Orthorhombic Pb2Hg6Se4Te3S from first principles

This crystal was built from PbCd3Se2Te2 (Pmm2; itself made from Cd2SeTe by substitution) by replacing 25% of the Te by S in an ordered pattern, then replacing Cd by Hg.

How was it computed?
HSE06: hybrid DFT (VASP), gave the structure
r2SCAN: meta-GGA DFT (VASP), relaxed for itself
PET-OMat-S: machine-learned potential, relaxed for itself

Computing times, on virtual CPUs of a shared AMD EPYC server
Method | k-points | One run
HSE06 (VASP) | 2×2×2 | 6.9 min on 16 CPUs
r2SCAN (VASP) | 4×4×4 | 4.4 min on 16 CPUs
PET-OMat-S | n/a | under 1 s on 1 CPU
One run is the wall time to compute the 16-atom cell from scratch, at fixed geometry with those k-points, plus any analysis of its bands, orbitals and charges, which differs between methods. Semilocal runs correct the energies, forces and stresses of HSE06 (VASP) for a coarse k-mesh, and a single run's time leaves them out.

A machine-learned potential finds that this structure, once disturbed, distorts and gains at least 14 meV per atom. Spin-orbit coupling is left out of the properties listed below, though the crystal holds Hg, Pb and Te. The formation energy's elemental references include the S8 molecule. The HSE06 k-mesh is coarse, which can put its gap about 0.1 eV off.

What does the calculation predict?
Band gap (eV): HSE06 gives 0.83, r2SCAN gives 0.50
Formation energy (eV/atom): HSE06 gives −0.278, r2SCAN gives −0.238, PET-OMat-S gives −0.201
Volume per atom (Å³): HSE06 gives 33.62, r2SCAN gives 33.68, PET-OMat-S gives 34.87
Harmonic-mean electron mass (m_e): r2SCAN gives 0.208

What is known of its stability?
At 0 K, PET-OMat-S finds it unstable against strain.

Where are the atoms?
The crystal is orthorhombic (Fmm2). Its primitive cell in POSCAR format:
Pb2Hg6Se4Te3S
1.0
-4.5167 4.5463 0
-4.5167 -4.5463 0
4.5167 0 13.0999
Se Hg S Te Pb
4 6 1 3 2
Direct
0.9992 0.4992 0.9983
0.4992 0.9992 0.9983
0.258 0.758 0.5159
0.758 0.258 0.5159
0.2945 0.8173 0.1117
0.8173 0.2945 0.1117
0.1954 0.1954 0.886
0.6907 0.6907 0.886
0.5674 0.063 0.6305
0.063 0.5674 0.6305
0.1069 0.1069 0.2137
0.6185 0.6185 0.237
0.378 0.378 0.7561
0.8793 0.8793 0.7586
0.9653 0.9653 0.3748
0.4095 0.4095 0.3748